Relaxed structures: Cu2InAlSe3S

In Cu2InAlSe3S, every Al atom was replaced by Sc or Ga. Each began in the structure of Cu2InAlSe3S, and the atoms and the lattice relaxed within its symmetry.

Cu2InScSe3S (P1), relaxed in PBEsol (our DFT code):
8
Lattice="-2.7801 2.8694 5.7405 2.7708 -2.8185 5.7105 2.8129 2.8511 -5.7152" pbc="T T T"
Se 1.265 4.289 -1.477
Se 1.354 1.26 1.427
Cu 2.712 -0.066 2.904
Sc 0.124 2.92 2.961
S 1.529 -1.368 4.301
Cu 2.741 2.948 5.615
In 0.029 0.015 5.749
Se 1.455 1.636 7.188

Cu2InScSe3S (P1), relaxed in LDA (CP2K):
8
Lattice="-2.7665 2.8536 5.6899 2.7514 -2.7997 5.6557 2.7986 2.8316 -5.6632" pbc="T T T"
Se 1.259 4.266 -1.466
Se 1.339 1.255 1.415
Cu 2.698 -0.06 2.875
Sc 0.121 2.901 2.935
S 1.519 -1.36 4.256
Cu 2.719 2.928 5.566
In 0.027 0.014 5.694
Se 1.445 1.624 7.127

Cu2InGaSe3S (P1), relaxed in PBEsol (our DFT code):
8
Lattice="-2.8048 2.7891 5.6041 2.7912 -2.8076 5.6066 2.7965 2.7993 -5.6134" pbc="T T T"
Se 1.289 4.273 -1.472
Se 1.333 1.26 1.465
Ga 0.045 2.816 2.816
Cu 2.735 -0.1 2.875
S 1.481 -1.484 4.135
Cu 2.724 -2.72 5.526
In 0.04 -0.038 5.587
Se 1.486 1.518 7.071

Cu2InGaSe3S (P1), relaxed in r2SCAN (our DFT code):
8
Lattice="-2.826 2.8075 5.6283 2.8116 -2.8269 5.6308 2.8188 2.8198 -5.638" pbc="T T T"
S 4.286 1.322 -1.486
Se 1.341 1.295 1.473
Ga 0.044 2.836 2.828
Cu 2.756 -0.102 2.888
Se -1.493 1.487 4.159
Cu 2.746 -2.737 5.549
In 0.038 -0.039 5.612
Se 1.499 1.502 7.101

Cu2InGaSe3S (P1), relaxed in HISS (our DFT code):
8
Lattice="-2.8329 2.8067 5.6034 2.8207 -2.8342 5.611 2.8277 2.829 -5.6171" pbc="T T T"
S 4.246 1.33 -1.475
Se 1.348 1.343 1.464
Ga 0.043 2.839 2.816
Cu 2.768 -0.097 2.869
Se -1.446 1.482 4.142
Cu 2.761 -2.753 5.532
In 0.035 -0.042 5.594
Se 1.506 1.454 7.068

Cu2InGaSe3S (P1), relaxed in LDA (CP2K):
8
Lattice="-2.7865 2.7757 5.5693 2.7738 -2.7886 5.5694 2.7782 2.7803 -5.5758" pbc="T T T"
Se 1.279 4.247 -1.459
Se 1.322 1.254 1.456
Ga 0.045 2.803 2.8
Cu 2.718 -0.092 2.855
S 1.477 -1.475 4.107
Cu 2.708 -2.705 5.492
In 0.042 -0.038 5.549
Se 1.472 1.513 7.027

Cu2InScSe3S (P1), held on the lattice of Cu2InAlSe3S, relaxed in HSE06 (our DFT code):
8
Lattice="-2.8443 2.8179 5.6167 2.8254 -2.8456 5.6211 2.8382 2.8395 -5.6305" pbc="T T T"
Se 1.294 4.244 -1.457
Se 1.405 1.256 1.401
Cu 2.756 -0.114 2.855
Sc 0.073 2.86 2.853
S 1.51 -1.404 4.233
Cu 2.766 -2.782 5.514
In 0.018 -0.022 5.626
Se 1.453 1.539 7.038

Cu2InScSe3S (P1), held on the lattice of Cu2InAlSe3S, relaxed in PBEsol (our DFT code):
8
Lattice="-2.8027 2.7858 5.5838 2.7837 -2.809 5.5859 2.7944 2.8007 -5.5954" pbc="T T T"
Se 1.23 4.203 -1.467
Se 1.361 1.184 1.377
Cu 2.705 -0.109 2.823
Sc 0.113 2.822 2.856
S 1.54 -1.363 4.218
Cu 2.686 2.82 5.452
In 0.007 -0.008 5.6
Se 1.45 1.547 7.023

Cu2InScSe3S (P1), held on the lattice of Cu2InAlSe3S, relaxed in r2SCAN (our DFT code):
8
Lattice="-2.8239 2.8049 5.6095 2.8047 -2.8275 5.6112 2.8164 2.82 -5.6208" pbc="T T T"
Se 1.254 4.223 -1.458
Cu 5.552 0.052 -0.121
Se 1.387 1.221 1.395
Cu 2.73 -0.115 2.846
Sc 0.083 2.844 2.856
S 1.533 -1.39 4.229
In 0.016 -0.017 5.618
Se 1.447 1.554 7.036

Cu2InScSe3S (P1), held on the lattice of Cu2InAlSe3S, relaxed in LDA (CP2K):
8
Lattice="-2.7843 2.7704 5.5451 2.7658 -2.7894 5.5453 2.7759 2.781 -5.5546" pbc="T T T"
Se 1.226 4.18 -1.459
Se 1.345 1.184 1.371
Cu 2.688 -0.101 2.801
Sc 0.111 2.808 2.838
S 1.534 -1.356 4.185
Cu 2.669 2.799 5.418
In 0.008 -0.01 5.557
Se 1.44 1.535 6.977
